Relaxed structures: Sr2AuGa4Ge3

In Sr2AuGa4Ge3, one Au atom in 4 was replaced by Ag, Cd or Hg. All runs used one cell of 40 atoms, in which the atoms and the lattice relaxed.

Sr2AuGa4Ge3 (P-4m2), relaxed in HSE06:
{"group": "P-4m2", "cell": {"a": 4.619, "c": 10.288}, "sites": [["Au", "1a", 0, 0, 0], ["Ga", "1c", 0.5, 0.5, 0.5], ["Ga", "1d", 0, 0, 0.5], ["Ga", "2g", 0, 0.5, 0.8766], ["Ge", "1b", 0.5, 0.5, 0], ["Ge", "2g", 0, 0.5, 0.6277], ["Sr", "2g", 0, 0.5, 0.2412]]}

Sr2AuGa4Ge3 (P-4m2), relaxed in HSEsol:
{"group": "P-4m2", "cell": {"a": 4.563, "c": 10.161}, "sites": [["Au", "1a", 0, 0, 0], ["Ga", "1c", 0.5, 0.5, 0.5], ["Ga", "1d", 0, 0, 0.5], ["Ga", "2g", 0, 0.5, 0.8764], ["Ge", "1b", 0.5, 0.5, 0], ["Ge", "2g", 0, 0.5, 0.6277], ["Sr", "2g", 0, 0.5, 0.2416]]}

Ag substituting for Au in Sr2AuGa4Ge3 (P-4m2), 1 in 4, relaxed in r2SCAN:
{"group": "I-4m2", "cell": {"a": 9.242, "c": 20.369}, "sites": [["Ag", "2a", 0, 0, 0], ["Au", "2b", 0, 0, 0.5], ["Au", "4f", 0, 0.5, 0.5005], ["Ga", "2c", 0, 0.5, 0.25], ["Ga", "2d", 0, 0.5, 0.75], ["Ga", "4e", 0, 0, 0.2503], ["Ga", "8h", 0.2498, 0.2502, 0.25], ["Ga", "8i", 0, 0.2503, 0.4393], ["Ga", "8i", 0, 0.252, 0.9368], ["Ge", "8g", 0.2464, 0.2464, 0], ["Ge", "8i", 0, 0.25, 0.8124], ["Ge", "8i", 0, 0.2501, 0.3133], ["Sr", "8i", 0, 0.2486, 0.6212], ["Sr", "8i", 0, 0.2521, 0.1227]]}

Ag substituting for Au in Sr2AuGa4Ge3 (P-4m2), 1 in 4, relaxed in PBEsol:
{"group": "I-4m2", "cell": {"a": 9.18, "c": 20.208}, "sites": [["Ag", "2a", 0, 0, 0], ["Au", "2b", 0, 0, 0.5], ["Au", "4f", 0, 0.5, 0.5007], ["Ga", "2c", 0, 0.5, 0.25], ["Ga", "2d", 0, 0.5, 0.75], ["Ga", "4e", 0, 0, 0.2505], ["Ga", "8h", 0.2494, 0.2506, 0.25], ["Ga", "8i", 0, 0.2502, 0.4392], ["Ga", "8i", 0, 0.2513, 0.9368], ["Ge", "8g", 0.2468, 0.2468, 0], ["Ge", "8i", 0, 0.2499, 0.8124], ["Ge", "8i", 0, 0.2503, 0.3136], ["Sr", "8i", 0, 0.2489, 0.6218], ["Sr", "8i", 0, 0.2519, 0.1229]]}

Ag substituting for Au in Sr2AuGa4Ge3 (P-4m2), 1 in 4, relaxed in HSE06:
{"group": "I-4m2", "cell": {"a": 9.234, "c": 20.628}, "sites": [["Ag", "2a", 0, 0, 0], ["Au", "2b", 0, 0, 0.5], ["Au", "4f", 0, 0.5, 0.5008], ["Ga", "2c", 0, 0.5, 0.25], ["Ga", "2d", 0, 0.5, 0.75], ["Ga", "4e", 0, 0, 0.2504], ["Ga", "8h", 0.2492, 0.2507, 0.25], ["Ga", "8i", 0, 0.2503, 0.4392], ["Ga", "8i", 0, 0.2522, 0.9364], ["Ge", "8g", 0.2465, 0.2465, 0], ["Ge", "8i", 0, 0.2499, 0.8131], ["Ge", "8i", 0, 0.2501, 0.3143], ["Sr", "8i", 0, 0.2484, 0.6206], ["Sr", "8i", 0, 0.2522, 0.1219]]}

Ag substituting for Au in Sr2AuGa4Ge3 (P-4m2), 1 in 4, relaxed in HSEsol:
{"group": "I-4m2", "cell": {"a": 9.12, "c": 20.367}, "sites": [["Ag", "2a", 0, 0, 0], ["Au", "2b", 0, 0, 0.5], ["Au", "4f", 0, 0.5, 0.5005], ["Ga", "2c", 0, 0.5, 0.25], ["Ga", "2d", 0, 0.5, 0.75], ["Ga", "4e", 0, 0, 0.2504], ["Ga", "8h", 0.2497, 0.2503, 0.25], ["Ga", "8i", 0, 0.2502, 0.4389], ["Ga", "8i", 0, 0.2518, 0.9365], ["Ge", "8g", 0.2468, 0.2468, 0], ["Ge", "8i", 0, 0.25, 0.8132], ["Ge", "8i", 0, 0.2502, 0.3141], ["Sr", "8i", 0, 0.2487, 0.6208], ["Sr", "8i", 0, 0.2519, 0.1221]]}

Cd substituting for Au in Sr2AuGa4Ge3 (P-4m2), 1 in 4, relaxed in r2SCAN:
{"group": "I-4m2", "cell": {"a": 9.292, "c": 20.263}, "sites": [["Au", "2b", 0, 0, 0.5], ["Au", "4f", 0, 0.5, 0.0006], ["Cd", "2a", 0, 0, 0], ["Ga", "2c", 0, 0.5, 0.25], ["Ga", "2d", 0, 0.5, 0.75], ["Ga", "4e", 0, 0, 0.2502], ["Ga", "8h", 0.2495, 0.2505, 0.25], ["Ga", "8i", 0, 0.2499, 0.4386], ["Ga", "8i", 0, 0.258, 0.9353], ["Ge", "8g", 0.248, 0.248, 0], ["Ge", "8i", 0, 0.2502, 0.8108], ["Ge", "8i", 0, 0.2502, 0.3121], ["Sr", "8i", 0, 0.2477, 0.6222], ["Sr", "8i", 0, 0.2539, 0.1241]]}

Cd substituting for Au in Sr2AuGa4Ge3 (P-4m2), 1 in 4, relaxed in PBEsol:
{"group": "I-4m2", "cell": {"a": 9.236, "c": 20.091}, "sites": [["Au", "2b", 0, 0, 0.5], ["Au", "4f", 0, 0.5, 0.0009], ["Cd", "2a", 0, 0, 0], ["Ga", "2c", 0, 0.5, 0.25], ["Ga", "2d", 0, 0.5, 0.75], ["Ga", "4e", 0, 0, 0.2504], ["Ga", "8h", 0.2494, 0.2506, 0.25], ["Ga", "8i", 0, 0.2498, 0.4385], ["Ga", "8i", 0, 0.2581, 0.9355], ["Ge", "8g", 0.2482, 0.2482, 0], ["Ge", "8i", 0, 0.2499, 0.8108], ["Ge", "8i", 0, 0.2502, 0.3122], ["Sr", "8i", 0, 0.248, 0.6226], ["Sr", "8i", 0, 0.2536, 0.1244]]}

Cd substituting for Au in Sr2AuGa4Ge3 (P-4m2), 1 in 4, relaxed in HSE06:
{"group": "I-4m2", "cell": {"a": 9.3, "c": 20.454}, "sites": [["Au", "2b", 0, 0, 0.5], ["Au", "4f", 0, 0.5, 0.0008], ["Cd", "2a", 0, 0, 0], ["Ga", "2c", 0, 0.5, 0.25], ["Ga", "2d", 0, 0.5, 0.75], ["Ga", "4e", 0, 0, 0.2501], ["Ga", "8h", 0.2495, 0.2505, 0.25], ["Ga", "8i", 0, 0.2498, 0.4384], ["Ga", "8i", 0, 0.2585, 0.9353], ["Ge", "8g", 0.2482, 0.2482, 0], ["Ge", "8i", 0, 0.2503, 0.3126], ["Ge", "8i", 0, 0.2503, 0.8115], ["Sr", "8i", 0, 0.2475, 0.6216], ["Sr", "8i", 0, 0.2538, 0.1236]]}

Cd substituting for Au in Sr2AuGa4Ge3 (P-4m2), 1 in 4, relaxed in HSEsol:
{"group": "I-4m2", "cell": {"a": 9.187, "c": 20.199}, "sites": [["Au", "2b", 0, 0, 0.5], ["Au", "4f", 0, 0.5, 0.001], ["Cd", "2a", 0, 0, 0], ["Ga", "2c", 0, 0.5, 0.25], ["Ga", "2d", 0, 0.5, 0.75], ["Ga", "4e", 0, 0, 0.2501], ["Ga", "8h", 0.2495, 0.2505, 0.25], ["Ga", "8i", 0, 0.2497, 0.4383], ["Ga", "8i", 0, 0.2581, 0.9356], ["Ge", "8g", 0.2485, 0.2485, 0], ["Ge", "8i", 0, 0.2502, 0.3126], ["Ge", "8i", 0, 0.2505, 0.8117], ["Sr", "8i", 0, 0.2479, 0.6216], ["Sr", "8i", 0, 0.2533, 0.1234]]}

Hg substituting for Au in Sr2AuGa4Ge3 (P-4m2), 1 in 4, relaxed in r2SCAN:
{"group": "I-4m2", "cell": {"a": 9.301, "c": 20.226}, "sites": [["Au", "2b", 0, 0, 0.5], ["Au", "4f", 0, 0.5, 0.0014], ["Ga", "2c", 0, 0.5, 0.25], ["Ga", "2d", 0, 0.5, 0.75], ["Ga", "4e", 0, 0, 0.2499], ["Ga", "8h", 0.2497, 0.2503, 0.25], ["Ga", "8i", 0, 0.2498, 0.4378], ["Ga", "8i", 0, 0.2588, 0.9362], ["Ge", "8g", 0.2497, 0.2497, 0.5], ["Ge", "8i", 0, 0.25, 0.3116], ["Ge", "8i", 0, 0.2501, 0.8111], ["Hg", "2a", 0, 0, 0], ["Sr", "8i", 0, 0.2481, 0.6226], ["Sr", "8i", 0, 0.252, 0.1233]]}

Hg substituting for Au in Sr2AuGa4Ge3 (P-4m2), 1 in 4, relaxed in PBEsol:
{"group": "I-4m2", "cell": {"a": 9.243, "c": 20.063}, "sites": [["Au", "2b", 0, 0, 0.5], ["Au", "4f", 0, 0.5, 0.0016], ["Ga", "2c", 0, 0.5, 0.25], ["Ga", "2d", 0, 0.5, 0.75], ["Ga", "4e", 0, 0, 0.25], ["Ga", "8h", 0.2497, 0.2503, 0.25], ["Ga", "8i", 0, 0.2496, 0.4379], ["Ga", "8i", 0, 0.2588, 0.9363], ["Ge", "8g", 0.2499, 0.2499, 0.5], ["Ge", "8i", 0, 0.2498, 0.8111], ["Ge", "8i", 0, 0.25, 0.3117], ["Hg", "2a", 0, 0, 0], ["Sr", "8i", 0, 0.2483, 0.6229], ["Sr", "8i", 0, 0.252, 0.1237]]}

Hg substituting for Au in Sr2AuGa4Ge3 (P-4m2), 1 in 4, relaxed in HSE06:
{"group": "I-4m2", "cell": {"a": 9.305, "c": 20.419}, "sites": [["Au", "2b", 0, 0, 0.5], ["Au", "4f", 0, 0.5, 0.0015], ["Ga", "2c", 0, 0.5, 0.25], ["Ga", "2d", 0, 0.5, 0.75], ["Ga", "4e", 0, 0, 0.2499], ["Ga", "8h", 0.2497, 0.2503, 0.25], ["Ga", "8i", 0, 0.2497, 0.4377], ["Ga", "8i", 0, 0.2589, 0.9362], ["Ge", "8g", 0.2497, 0.2497, 0.5], ["Ge", "8i", 0, 0.2499, 0.3122], ["Ge", "8i", 0, 0.2501, 0.8118], ["Hg", "2a", 0, 0, 0], ["Sr", "8i", 0, 0.248, 0.622], ["Sr", "8i", 0, 0.252, 0.1227]]}

Hg substituting for Au in Sr2AuGa4Ge3 (P-4m2), 1 in 4, relaxed in HSEsol:
{"group": "I-4m2", "cell": {"a": 9.193, "c": 20.165}, "sites": [["Au", "2b", 0, 0, 0.5], ["Au", "4f", 0, 0.5, 0.0015], ["Ga", "2c", 0, 0.5, 0.25], ["Ga", "2d", 0, 0.5, 0.75], ["Ga", "4e", 0, 0, 0.2499], ["Ga", "8h", 0.2497, 0.2503, 0.25], ["Ga", "8i", 0, 0.2496, 0.4377], ["Ga", "8i", 0, 0.2584, 0.9364], ["Ge", "8g", 0.2495, 0.2495, 0.5], ["Ge", "8i", 0, 0.25, 0.3123], ["Ge", "8i", 0, 0.2501, 0.812], ["Hg", "2a", 0, 0, 0], ["Sr", "8i", 0, 0.2483, 0.6219], ["Sr", "8i", 0, 0.2518, 0.1226]]}
